Computed properties of Nb2TiVS5O3 (Cm)

This crystal was modelled from W2TiVO8 (Cmmm; itself made from TiO2 by substitution) by replacing W by Nb, then replacing 62.5% of the O by S in an ordered pattern.

Our DFT code relaxed the cell in r2SCAN, with our DFT code's soft PAW datasets, plane waves to 500 eV, Gaussian smearing of 0.1 eV. That geometry also served for the hybrid HSE06 (our DFT code).

Computing times, on virtual CPUs of a shared AMD EPYC server
Method | k-points | One run
r2SCAN (our DFT code) | 7×7×6 | 3.7 min on 2 CPUs
r2SCAN (VASP) | 7×7×6 | not given
MS0 (VASP) | 7×7×6 | not given
SCAN (VASP) | 7×7×6 | not given
HSE06 (our DFT code) | 7×7×6 | 3.5 min on 16 CPUs
One run is the wall time to compute the 12-atom cell from scratch, at fixed geometry with those k-points, plus any analysis of its bands, orbitals and charges, which differs between methods.

r2SCAN tends to overstate a metal's moments. The formation energy's elemental references include the S8 molecule. HSE06 tends to make a metal's bands too wide and its moments too large, so a GGA is often nearer to measurement. Bulk Nb2TiVS5O3 was computed with parallel spins. At its relaxed geometry under PBEsol, the lower of two antiparallel starts ends within 15 meV per magnetic atom, so the true order is left open. That test may not hold for r2SCAN, which finds much larger moments.

The crystal is monoclinic (Cm). Its primitive cell in extended XYZ format, in Å:
12
Lattice="3.682 -4.1691 -0.1093 3.682 4.1691 -0.1093 -0.1894 0 6.7148" pbc="T T T"
S 3.737 1.716 -0.066
S 5.891 0 4.87
S 3.737 -1.716 -0.066
S 3.665 1.738 3.197
S 3.665 -1.738 3.197
O 1.462 0 4.618
O 6.07 0 1.556
O 1.378 0 1.595
Ti 7.148 0 0.205
V 0.042 0 3.302
Nb 3.26 0 4.914
Nb 3.276 0 1.584

Formation energy (eV/atom): r2SCAN gives −1.737
Spin moment per atom (μB): r2SCAN gives 0.18, HSE06 gives 0.18
Volume per atom (Å³): r2SCAN gives 17.16

It has no band gap in r2SCAN, and the states at the Fermi level are mainly Nb d and V d. It has none in HSE06 either. PBEsol+DMFT in the program w2dynamics has no result, as it moved more charge than its fixed density allows.

At 0 K, PBEsol in our DFT code finds no imaginary vibration at the zone centre.